Relaxed structures: PdS2

Sheets with different numbers of (001) layers were taken from layered PdS2, stacked as in the bulk. Each sheet stands free in vacuum, and its atoms and in-plane lattice relaxed.

A sheet of PdS2 (Pbca), 1 layer, relaxed in rVV10:
6
Lattice="5.5068 0 0 0 5.6146 0 0 0 14.2556" pbc="T T F"
S 3.319 0.618 6.472
S 4.941 3.425 6.472
Pd 0 0 7.128
Pd 2.753 2.807 7.128
S 0.566 2.189 7.784
S 2.188 4.997 7.784

A sheet of PdS2 (Pbca), 2 layers, relaxed in rVV10:
12
Lattice="5.5419 0 0 0 5.6341 0 0 0 18.0117" pbc="T T F"
S 3.347 0.622 6.447
S 4.966 3.439 6.447
Pd 2.784 2.812 7.131
Pd 5.529 5.63 7.131
S 0.574 2.2 7.734
S 2.197 5.017 7.734
S 3.345 2.2 10.278
S 4.968 5.017 10.278
Pd 0.013 2.812 10.881
Pd 2.758 5.63 10.881
S 0.576 0.622 11.565
S 2.195 3.439 11.565

A sheet of PdS2 (Pbca), 4 layers, relaxed in rVV10:
24
Lattice="5.5633 0 0 0 5.6464 0 0 0 25.5239" pbc="T T F"
S 3.363 0.62 6.433
S 4.982 3.443 6.433
Pd 2.794 2.815 7.111
Pd 5.551 5.638 7.111
S 0.579 2.2 7.708
S 2.202 5.024 7.708
S 3.361 2.208 10.229
S 4.984 5.032 10.229
Pd 2.78 0.003 10.862
Pd 0.001 2.826 10.862
S 0.58 0.622 11.501
S 2.202 3.446 11.501
S 3.361 0.622 14.023
S 4.983 3.446 14.023
Pd 5.562 0.003 14.662
Pd 2.783 2.826 14.662
S 0.579 2.208 15.295
S 2.202 5.032 15.295
S 3.361 2.2 17.816
S 4.984 5.024 17.816
Pd 0.013 2.815 18.413
Pd 2.769 5.638 18.413
S 0.581 0.62 19.091
S 2.201 3.443 19.091
